Relaxed structures: NaTh3

Films of NaTh3 with (111) faces were cut to different thicknesses. Each has the bulk's composition, and bare surfaces. The in-plane lattice was held at the bulk's, and all atoms relaxed.

The (111) surface of NaTh3 (Pm-3m), 5.7 Å film, relaxed in r2SCAN (doubtful):
8
Lattice="7.1186 0 0 -3.5593 6.1649 0 0 0 15.8558" pbc="T T F"
Na 3.559 2.055 5.86
Th 0 2.149 6.698
Th -1.698 5.09 6.698
Th 1.698 5.09 6.698
Th 1.861 1.074 9.158
Th 5.258 1.074 9.158
Th 3.559 4.016 9.158
Na 0 4.11 9.996

The (111) surface of NaTh3 (Pm-3m), 5.7 Å film, relaxed in PBEsol:
8
Lattice="6.9953 0 0 -3.4977 6.0581 0 0 0 15.8558" pbc="T T F"
Na 3.498 2.019 5.783
Th 0 2.099 6.71
Th -1.68 5.009 6.71
Th 1.68 5.009 6.71
Th 1.818 1.05 9.146
Th 5.177 1.05 9.146
Th 3.498 3.959 9.146
Na 0 4.039 10.073

The (111) surface of NaTh3 (Pm-3m), 5.7 Å film, relaxed in r2SCAN+SOC:
8
Lattice="7.1327 0 0 -3.5663 6.1771 0 0 0 15.8558" pbc="T T F"
Na 3.566 2.059 5.882
Th 0 2.152 6.689
Th -1.703 5.101 6.689
Th 1.703 5.101 6.689
Th 1.864 1.076 9.166
Th 5.269 1.076 9.166
Th 3.566 4.025 9.166
Na 0 4.118 9.974

The (111) surface of NaTh3 (Pm-3m), 8.6 Å film, relaxed in r2SCAN:
12
Lattice="7.1186 0 0 -3.5593 6.1649 0 0 0 18.7117" pbc="T T F"
Na 3.559 2.055 5.955
Th 0 2.092 6.619
Th -1.748 5.119 6.619
Th 1.748 5.119 6.619
Th 1.78 1.027 9.356
Th 5.339 1.027 9.356
Na 0 4.11 9.356
Th 3.559 4.11 9.356
Th -1.748 3.101 12.092
Th 1.748 3.101 12.092
Th 0 6.128 12.092
Na 0 0 12.756

The (111) surface of NaTh3 (Pm-3m), 8.6 Å film, relaxed in PBEsol:
12
Lattice="6.9953 0 0 -3.4977 6.0581 0 0 0 18.7117" pbc="T T F"
Na 3.498 2.019 5.852
Th 0 2.031 6.67
Th -1.739 5.043 6.67
Th 1.739 5.043 6.67
Th 1.749 1.01 9.356
Th 5.246 1.01 9.356
Na 0 4.039 9.356
Th 3.498 4.039 9.356
Th -1.739 3.035 12.042
Th 1.739 3.035 12.042
Th 0 6.047 12.042
Na 0 0 12.86

The (111) surface of NaTh3 (Pm-3m), 8.6 Å film, relaxed in r2SCAN+SOC:
12
Lattice="7.1327 0 0 -3.5663 6.1771 0 0 0 18.7117" pbc="T T F"
Na 3.566 2.059 5.985
Th 0 2.099 6.605
Th -1.749 5.128 6.605
Th 1.749 5.128 6.605
Th 1.783 1.03 9.356
Th 5.349 1.03 9.356
Na 0 4.118 9.356
Th 3.566 4.118 9.356
Th -1.749 3.108 12.107
Th 1.749 3.108 12.107
Th 0 6.137 12.107
Na 0 0 12.727

The (111) surface of NaTh3 (Pm-3m), 11.4 Å film, relaxed in r2SCAN:
16
Lattice="7.1186 0 0 -3.5593 6.1649 0 0 0 21.5675" pbc="T T F"
Na 3.559 2.055 5.763
Th 0 2.152 6.598
Th -1.696 5.089 6.598
Th 1.696 5.089 6.598
Th 1.833 1.058 9.195
Th 5.286 1.058 9.195
Th 3.559 4.049 9.195
Na 0 4.11 9.482
Na 0 0 12.086
Th 3.559 0.061 12.373
Th 1.833 3.052 12.373
Th 5.286 3.052 12.373
Th 0 1.958 14.97
Th -1.863 5.186 14.97
Th 1.863 5.186 14.97
Na 3.559 2.055 15.804

The (111) surface of NaTh3 (Pm-3m), 11.4 Å film, relaxed in PBEsol:
16
Lattice="6.9953 0 0 -3.4977 6.0581 0 0 0 21.5675" pbc="T T F"
Na 3.498 2.019 5.743
Th 0 2.077 6.674
Th -1.699 5.02 6.674
Th 1.699 5.02 6.674
Th 1.792 1.035 9.262
Th 5.203 1.035 9.262
Th 3.498 3.989 9.262
Na 0 4.039 9.496
Na 0 0 12.072
Th 3.498 0.05 12.306
Th 1.792 3.004 12.306
Th 5.203 3.004 12.306
Th 0 1.962 14.894
Th -1.799 5.077 14.894
Th 1.799 5.077 14.894
Na 3.498 2.019 15.825

The (111) surface of NaTh3 (Pm-3m), 11.4 Å film, relaxed in r2SCAN+SOC:
16
Lattice="7.1327 0 0 -3.5663 6.1771 0 0 0 21.5675" pbc="T T F"
Na 3.566 2.059 5.804
Th 0 2.15 6.584
Th -1.704 5.102 6.584
Th 1.704 5.102 6.584
Th 1.833 1.058 9.203
Th 5.299 1.058 9.203
Th 3.566 4.06 9.203
Na 0 4.118 9.47
Na 0 0 12.097
Th 3.566 0.058 12.364
Th 1.833 3.06 12.364
Th 5.299 3.06 12.364
Th 0 1.968 14.983
Th -1.862 5.193 14.983
Th 1.862 5.193 14.983
Na 3.566 2.059 15.763

The (111) surface of NaTh3 (Pm-3m), 14.3 Å film, relaxed in r2SCAN:
20
Lattice="7.1186 0 0 -3.5593 6.1649 0 0 0 24.4233" pbc="T T F"
Na 3.559 2.055 5.798
Th 0 2.122 6.572
Th -1.721 5.104 6.572
Th 1.721 5.104 6.572
Th 1.813 1.046 9.209
Th 5.306 1.046 9.209
Th 3.559 4.072 9.209
Na 0 4.11 9.383
Na 0 0 12.212
Th 3.559 0 12.212
Th -1.78 3.082 12.212
Th 1.78 3.082 12.212
Na 3.559 2.055 15.041
Th 0 2.093 15.214
Th -1.747 5.118 15.214
Th 1.747 5.118 15.214
Th 1.838 1.061 17.851
Th 5.281 1.061 17.851
Th 3.559 4.042 17.851
Na 0 4.11 18.625

The (111) surface of NaTh3 (Pm-3m), 14.3 Å film, relaxed in PBEsol:
20
Lattice="6.9953 0 0 -3.4977 6.0581 0 0 0 24.4233" pbc="T T F"
Na 3.498 2.019 5.772
Th 0 2.058 6.671
Th -1.715 5.029 6.671
Th 1.715 5.029 6.671
Th 1.78 1.028 9.281
Th 5.215 1.028 9.281
Th 3.498 4.003 9.281
Na 0 4.039 9.431
Na 0 0 12.212
Th 3.498 0 12.212
Th -1.749 3.029 12.212
Th 1.749 3.029 12.212
Na 3.498 2.019 14.992
Th 0 2.055 15.142
Th -1.718 5.03 15.142
Th 1.718 5.03 15.142
Th 1.782 1.029 17.753
Th 5.213 1.029 17.753
Th 3.498 4 17.753
Na 0 4.039 18.651

The (111) surface of NaTh3 (Pm-3m), 14.3 Å film, relaxed in r2SCAN+SOC:
20
Lattice="7.1327 0 0 -3.5663 6.1771 0 0 0 24.4233" pbc="T T F"
Na 3.566 2.059 5.836
Th 0 2.127 6.556
Th -1.725 5.114 6.556
Th 1.725 5.114 6.556
Th 1.813 1.047 9.213
Th 5.32 1.047 9.213
Th 3.566 4.083 9.213
Na 0 4.118 9.376
Na 0 0 12.212
Th 3.566 0 12.212
Th -1.783 3.089 12.212
Th 1.783 3.089 12.212
Na 3.566 2.059 15.048
Th 0 2.094 15.21
Th -1.753 5.13 15.21
Th 1.753 5.13 15.21
Th 1.842 1.063 17.867
Th 5.291 1.063 17.867
Th 3.566 4.051 17.867
Na 0 4.118 18.587
